Tetragonal BaSr2Mg from first principles

BaSr2Mg was modelled from BaSr2Zn (P4/mmm) by replacing Zn by Mg.

Our DFT code relaxed the cell in PBEsol, with our DFT code's soft PAW datasets, plane waves to 420 eV, Gaussian smearing of 0.1 eV. A copy was also relaxed with the hybrid HSE06 (our DFT code).

Computing times, on virtual CPUs of a shared AMD EPYC server
Method | k-points | One run
PBEsol (our DFT code) | 10×10×4 | 29 s on 1 CPU
r2SCAN (our DFT code) | 10×10×4 | 43 s on 1 CPU
OFR2 (VASP) | 10×10×4 | not given
HSE06 (our DFT code) | 8×8×3 | 26 s on 4 CPUs
One run is the wall time to compute the 4-atom cell from scratch, at fixed geometry with those k-points, plus any analysis of its bands, orbitals and charges, which differs between methods.

The plasma energy is the unscreened one, from the bands' slopes on the Fermi surface, which was sampled on a fine grid of its own, and not on the k-mesh. It is not the plasmon's energy, which is shifted by transitions between bands. Among metals that have been measured, Drude fits to optical data mostly come within 10% of such values for simple and noble metals. They are up to about 40% lower for transition metals and their compounds, and lower still for strongly correlated ones. The mean over directions is a root mean square. The resistivity is only the part that phonons cause in a perfect, ordered crystal, by the Boltzmann equation with harmonic phonons and no thermal expansion. In tests, half of 74 compounds measured 1.1 to 2 times r2SCAN's value, or 1.2 to 2.1 times PBEsol's, in part from their defects. A quarter measured more, carbides often several times as much, and a few about a third less than was computed. The mean over directions is the inverse of the mean conductivity, and is near a polycrystal's value. HSE06 tends to make a metal's bands too wide and its moments too large, so a GGA is often nearer to measurement.

Tetragonal, P4/mmm (No. 123), with a = 4.158 Å, c = 10.561 Å
Mg 1b (0, 0, 1/2)
Sr 2h (1/2, 1/2, 0.3061)
Ba 1a (0, 0, 0)

Formation energy (eV/atom): PBEsol gives −0.011, HSE06 gives −0.007
Volume per atom (Å³): PBEsol gives 45.64, HSE06 gives 50.08
Resistivity from phonons at 300 K (mean over directions), in μΩ cm: PBEsol gives 59.1
Drude plasma energy (mean over directions), in eV: PBEsol gives 2.74

It has no band gap in PBEsol. It has none in HSE06 either.

At 0 K, PBEsol finds no imaginary vibration in a supercell of 72 atoms.